Relaxed structures: GaAl3N4

In GaAl3N4, every Al atom was replaced by Sc, Y or In. Each began in the structure of GaAl3N4, and the atoms and the lattice relaxed within its symmetry.

GaAl3N4 (Imm2), unstable to distortion according to a learned potential, relaxed in r2SCAN (VASP):
{"group": "Imm2", "cell": {"a": 3.299, "b": 8.532, "c": 5.715}, "sites": [["Al", "2a", 0, 0, 0.3326], ["Al", "4d", 0, 0.2515, 0.6665], ["Ga", "2b", 0, 0.5, 0.3344], ["N", "2a", 0, 0, 0.6627], ["N", "2b", 0, 0.5, 0.6708], ["N", "4d", 0, 0.2432, 0.3332]]}

GaAl3N4 (Imm2), unstable to distortion according to a learned potential, relaxed in PBEsol (VASP):
{"group": "Imm2", "cell": {"a": 3.303, "b": 8.562, "c": 5.722}, "sites": [["Al", "2a", 0, 0, 0.3324], ["Al", "4d", 0, 0.2516, 0.6666], ["Ga", "2b", 0, 0.5, 0.3344], ["N", "2a", 0, 0, 0.6638], ["N", "2b", 0, 0.5, 0.6697], ["N", "4d", 0, 0.2428, 0.3333]]}

GaAl3N4 (Imm2), unstable to distortion according to a learned potential, relaxed in HSE06 (VASP):
{"group": "Imm2", "cell": {"a": 3.29, "b": 8.569, "c": 5.699}, "sites": [["Al", "2a", 0, 0, 0.3328], ["Al", "4d", 0, 0.2519, 0.6666], ["Ga", "2b", 0, 0.5, 0.3339], ["N", "2a", 0, 0, 0.6634], ["N", "2b", 0, 0.5, 0.67], ["N", "4d", 0, 0.243, 0.3333]]}

GaSc3N4 (Imm2), relaxed in r2SCAN (VASP):
{"group": "Imm2", "cell": {"a": 3.581, "b": 9.085, "c": 6.356}, "sites": [["Ga", "2b", 0, 0.5, 0.3408], ["N", "2a", 0, 0, 0.6817], ["N", "2b", 0, 0.5, 0.6485], ["N", "4d", 0, 0.2413, 0.3351], ["Sc", "2a", 0, 0, 0.3271], ["Sc", "4d", 0, 0.2459, 0.6658]]}

GaSc3N4 (Imm2), relaxed in PBEsol (VASP):
{"group": "Imm2", "cell": {"a": 3.557, "b": 9.027, "c": 6.322}, "sites": [["Ga", "2b", 0, 0.5, 0.3404], ["N", "2a", 0, 0, 0.6808], ["N", "2b", 0, 0.5, 0.6491], ["N", "4d", 0, 0.2406, 0.3352], ["Sc", "2a", 0, 0, 0.328], ["Sc", "4d", 0, 0.2462, 0.6657]]}

GaSc3N4 (Imm2), relaxed in HSE06 (VASP):
{"group": "Imm2", "cell": {"a": 3.575, "b": 9.062, "c": 6.338}, "sites": [["Ga", "2b", 0, 0.5, 0.341], ["N", "2a", 0, 0, 0.6819], ["N", "2b", 0, 0.5, 0.6485], ["N", "4d", 0, 0.2411, 0.335], ["Sc", "2a", 0, 0, 0.3269], ["Sc", "4d", 0, 0.246, 0.6658]]}

GaY3N4 (Imm2), unstable to distortion according to a learned potential, relaxed in r2SCAN (VASP):
{"group": "Imm2", "cell": {"a": 3.736, "b": 10.039, "c": 6.807}, "sites": [["Ga", "2b", 0, 0.5, 0.3494], ["N", "2a", 0, 0, 0.698], ["N", "2b", 0, 0.5, 0.6298], ["N", "4d", 0, 0.2304, 0.3371], ["Y", "2a", 0, 0, 0.3156], ["Y", "4d", 0, 0.2387, 0.6665]]}

GaY3N4 (Imm2), unstable to distortion according to a learned potential, relaxed in PBEsol (VASP):
{"group": "Imm2", "cell": {"a": 3.716, "b": 9.937, "c": 6.766}, "sites": [["Ga", "2b", 0, 0.5, 0.3488], ["N", "2a", 0, 0, 0.6958], ["N", "2b", 0, 0.5, 0.6311], ["N", "4d", 0, 0.231, 0.3371], ["Y", "2a", 0, 0, 0.3171], ["Y", "4d", 0, 0.2389, 0.6665]]}

GaY3N4 (Imm2), unstable to distortion according to a learned potential, relaxed in HSE06 (VASP):
{"group": "Imm2", "cell": {"a": 3.727, "b": 9.981, "c": 6.786}, "sites": [["Ga", "2b", 0, 0.5, 0.3497], ["N", "2a", 0, 0, 0.6983], ["N", "2b", 0, 0.5, 0.6302], ["N", "4d", 0, 0.2311, 0.3369], ["Y", "2a", 0, 0, 0.3154], ["Y", "4d", 0, 0.2388, 0.6663]]}

GaIn3N4 (Imm2), unstable to distortion according to a learned potential, relaxed in r2SCAN (VASP):
{"group": "Imm2", "cell": {"a": 3.635, "b": 9.69, "c": 6.359}, "sites": [["Ga", "2b", 0, 0.5, 0.3387], ["In", "2a", 0, 0, 0.33], ["In", "4d", 0, 0.2475, 0.6659], ["N", "2a", 0, 0, 0.6868], ["N", "2b", 0, 0.5, 0.6445], ["N", "4d", 0, 0.2486, 0.3342]]}

GaIn3N4 (Imm2), unstable to distortion according to a learned potential, relaxed in PBEsol (VASP):
{"group": "Imm2", "cell": {"a": 3.638, "b": 9.636, "c": 6.332}, "sites": [["Ga", "2b", 0, 0.5, 0.3376], ["In", "2a", 0, 0, 0.3311], ["In", "4d", 0, 0.2474, 0.6661], ["N", "2a", 0, 0, 0.685], ["N", "2b", 0, 0.5, 0.6469], ["N", "4d", 0, 0.2537, 0.3335]]}

GaIn3N4 (Imm2), unstable to distortion according to a learned potential, relaxed in HSE06 (VASP):
{"group": "Imm2", "cell": {"a": 3.608, "b": 9.743, "c": 6.33}, "sites": [["Ga", "2b", 0, 0.5, 0.339], ["In", "2a", 0, 0, 0.3293], ["In", "4d", 0, 0.2477, 0.666], ["N", "2a", 0, 0, 0.6874], ["N", "2b", 0, 0.5, 0.6429], ["N", "4d", 0, 0.2444, 0.3348]]}
